Computed properties of Zr2GaBiTe2 (P-4m2)

The starting structure is that of ZrSnTe (P4/nmm), with Sn replaced by equal parts of Ga and Bi in one ordered arrangement.

How was it computed?
We optimised the atoms and lattice with plane-wave PBEsol in VASP, keeping the symmetry. For comparison we relaxed it with the machine-learned potential MACE-MPA-0.

Computing times, on virtual CPUs of a shared server
Method | k-points | One run
PBEsol (VASP) | 9×9×4 | not given
MS2 (GPAW) | 9×9×4 | 4.8 min on 2 CPUs
MACE-MPA-0 | n/a | under 1 s on 1 CPU
One run is the wall time to compute the 6-atom cell from scratch, at fixed geometry with those k-points, plus any analysis of its bands, orbitals and charges, which differs between methods.

The density of states is a broadened average over interpolated bands, and can be 20% or more from the value at the Fermi level itself. The orbitals' densities at the program's own Fermi level add up to more than the PBEsol density of states. Two such values in three are over 10% too low, and some by half.

Where are the atoms?
data_Zr2GaBiTe2
_symmetry_space_group_name_H-M 'P-4m2'
_symmetry_Int_Tables_number 115
_cell_length_a 3.999
_cell_length_b 3.999
_cell_length_c 8.661
_cell_angle_alpha 90
_cell_angle_beta 90
_cell_angle_gamma 90
loop_
_atom_site_label
_atom_site_fract_x
_atom_site_fract_y
_atom_site_fract_z
Ga1 0.5 0.5 0
Zr1 0.5 0 0.2628
Te1 0 0.5 0.3812
Bi1 0 0 0

What is known of its stability?
At 0 K, MACE-MPA-0 finds no imaginary vibration in a supercell of 24 atoms.

What does the calculation predict?
Method | Formation energy (eV/atom) | Volume per atom (Å³) | Bulk modulus (GPa) | Density of states at E_F (states/eV per atom)
PBEsol | −0.723 | 23.08 | n/a | 0.22
MACE-MPA-0 | −0.657 | 23.95 | 80 | n/a

It has no band gap in PBEsol, and the states at the Fermi level are mainly Zr d.